Relaxed structures: SnSiS4

One point defect at a time was put into SnSiS4: Si vacancy; S vacancy (next to 2 Sn); Si-on-S antisite (next to 2 Si). The perfect cell has 24 atoms. Its lattice was held, and the atoms relaxed.

SnSiS4 (P-4m2), relaxed in PBE+D3(BJ) (VASP):
{"group": "P-4m2", "cell": {"a": 3.531, "c": 10.973}, "sites": [["S", "2g", 0, 0.5, 0.3814], ["S", "2g", 0, 0.5, 0.8531], ["Si", "1d", 0, 0, 0.5], ["Sn", "1b", 0.5, 0.5, 0]]}

A neutral Si vacancy in SnSiS4 (P-4m2), 24-atom cell, spin-polarized, relaxed in PBE+D3(BJ) (VASP):
{"group": "I-4m2", "cell": {"a": 7.063, "c": 21.946}, "sites": [["S", "8i", 0, 0.2484, 0.4262], ["S", "8i", 0, 0.2517, 0.9264], ["S", "8i", 0, 0.2606, 0.7122], ["S", "8i", 0, 0.2643, 0.1853], ["Si", "2c", 0, 0.5, 0.25], ["Si", "4e", 0, 0, 0.2404], ["Sn", "8g", 0.2493, 0.2493, 0.5]]}

A neutral S vacancy (next to 2 Sn) in SnSiS4 (P-4m2), 24-atom cell, relaxed in PBE+D3(BJ) (VASP):
23
Lattice="0 7.0626 0 -7.0626 0 0 3.5313 3.5313 10.9732" pbc="T T T"
Sn -5.322 1.766 0.037
Sn -1.741 1.766 0.037
S -5.317 3.584 1.573
S -1.745 3.584 1.573
S -5.317 7.01 1.573
S -1.745 7.01 1.573
S -3.531 1.766 4.217
S 0 1.766 4.19
S -3.531 5.297 4.231
S 0 5.297 4.193
Si -3.531 3.525 5.525
Si 0 3.532 5.496
Si -3.531 7.069 5.525
Si 0 7.062 5.496
S -1.752 3.528 6.815
S 1.752 3.528 6.815
S -1.752 7.066 6.815
S 1.752 7.066 6.815
S -3.531 5.297 9.366
S 0 5.297 9.393
S -3.531 8.828 9.364
Sn -1.555 8.828 10.846
Sn 1.555 8.828 10.846

A neutral Si-on-S antisite (next to 2 Si) in SnSiS4 (P-4m2), 24-atom cell, relaxed in PBE+D3(BJ) (VASP):
24
Lattice="0 7.0626 0 -7.0626 0 0 3.5313 3.5313 10.9732" pbc="T T T"
Sn -5.301 1.766 0.017
Sn -1.762 1.766 0.017
Sn -5.293 5.297 0.007
Sn -1.77 5.297 0.007
S -5.299 3.532 1.633
S -1.764 3.532 1.633
S -5.299 7.062 1.633
S -1.764 7.062 1.633
Si 0 1.766 3.829
S -3.531 1.766 4.207
S -3.531 5.297 4.197
S 0 5.297 4.221
Si 0 3.535 5.453
Si -3.531 3.57 5.541
Si -3.531 7.024 5.541
Si 0 7.059 5.453
S -1.776 3.534 6.804
S 1.776 3.534 6.804
S -1.776 7.06 6.804
S 1.776 7.06 6.804
S -3.531 5.297 9.375
S 0 5.297 9.383
S -3.531 8.828 9.374
S 0 8.828 9.36
